Relaxed structures: BaNb3O6

In BaNb3O6, one Nb atom in 9 was replaced by Ta or Bi. All runs used one cell of 30 atoms, in which the atoms and the lattice relaxed.

Ta substituting for Nb in BaNb3O6 (R3m), 1 in 9, relaxed in PBEsol:
30
Lattice="6.0789 -3.5162 1.9227 6.0789 3.5162 -1.9227 0 6.9829 4.7169" pbc="T T T"
O 4.735 1.255 0.128
O 7.422 1.255 0.128
O 3.452 3.428 0.147
O 8.706 3.428 0.147
Ba 6.079 3.512 0.113
O 4.828 -1.212 1.073
O 7.329 -1.212 1.073
Nb 6.079 6.738 1.643
Nb 3.27 1.866 1.666
Nb 8.888 1.866 1.666
O 1.265 2.288 2.048
O 10.893 2.288 2.048
Nb 2.817 5.378 2.596
Nb 9.34 5.378 2.596
Nb 6.079 -0.275 2.654
O 4.711 1.249 3.004
O 7.446 1.249 3.004
O 3.458 3.428 2.995
O 8.699 3.428 2.995
Ba 6.079 3.484 2.963
O 4.829 5.802 3.012
O 7.329 5.802 3.012
O 1.374 4.753 3.927
O 10.784 4.753 3.927
O 2.621 6.933 3.938
O 9.537 6.933 3.938
Ta 6.079 6.74 4.501
Nb 2.81 5.354 5.442
Nb 9.348 5.354 5.442
Ba 6.079 3.46 5.822
